ScGe2InSeS4 (Cm)

This crystal was derived from ScGe2SbTe5 (Cm; itself made from Ge2Sb2Te5 by substitution) by replacing Te by Se, then replacing 80% of the Se by S in an ordered pattern, then replacing Sb by In.

How was it computed?
Structure relaxed by PBEsol in our DFT code. Also run on that structure: G0W0@r2SCAN (VASP).

Computing times, on virtual CPUs of a shared AMD EPYC server
Method | k-points | One run
PBEsol (our DFT code) | 6×6×4 | 56 s on 1 CPU
mTASK (VASP) | 6×6×4 | not given
r2SCAN (our DFT code) | 6×6×4 | 50 s on 1 CPU
M05 (VASP) | 3×3×2 | not given
HSE06 (our DFT code) | 3×3×2 | 62 s on 1 CPU
G0W0@r2SCAN (VASP) | 3×3×3 | not given
evGW0@r2SCAN (VASP) | 3×3×3 | not given
One run is the wall time to compute the 9-atom cell from scratch, at fixed geometry with those k-points, plus any analysis of its bands, orbitals and charges, which differs between methods.

A machine-learned potential finds that this structure, once disturbed, distorts and gains at least 7 meV per atom. The G0W0@r2SCAN k-mesh misses a band edge, which was reached by a step of 0.42 eV along the PBEsol bands. The formation energy's elemental references include the S8 molecule.

What does the calculation predict?
Method | Band gap (eV) | Formation energy (eV/atom) | Volume per atom (Å³) | Highest TO phonon at Γ (cm⁻¹)
PBEsol | 0.17 | −0.756 | 21.35 | 290
G0W0@r2SCAN | 0.61 | n/a | n/a | n/a

The self-consistent evGW0@r2SCAN in the program VASP gives a band gap of 0.63 eV. M05 typically makes a semiconductor's gap 0.8 eV too wide. The hybrid M05 in the program VASP disagrees on the band gap, giving 1.39 eV. The machine-learned potential MACE-MPA-0 disagrees on the volume per atom, giving 22.91 Å³.

What is known of its stability?
At 0 K, PBEsol finds it unstable, with imaginary vibration at the zone centre (down to 34i cm⁻¹).

Where are the atoms?
{"space_group": "Cm (No. 8)", "abc_angstrom": [11.972, 5.352, 8.377], "angles": [90, 134.26, 90], "sites": [["Sc", "2a", 0.9015, 0, 0.2071], ["Ge", "2a", 0.5179, 0, 0.0268], ["Ge", "2a", 0.7115, 0, 0.6216], ["In", "2a", 0.0788, 0, 0.7727], ["S", "2a", 0.6223, 0, 0.8186], ["S", "2a", 0.7955, 0, 0.3794], ["S", "2a", 0.9905, 0, 0.9891], ["S", "2a", 0.1832, 0, 0.5918], ["Se", "2a", 0.3988, 0, 0.193]]}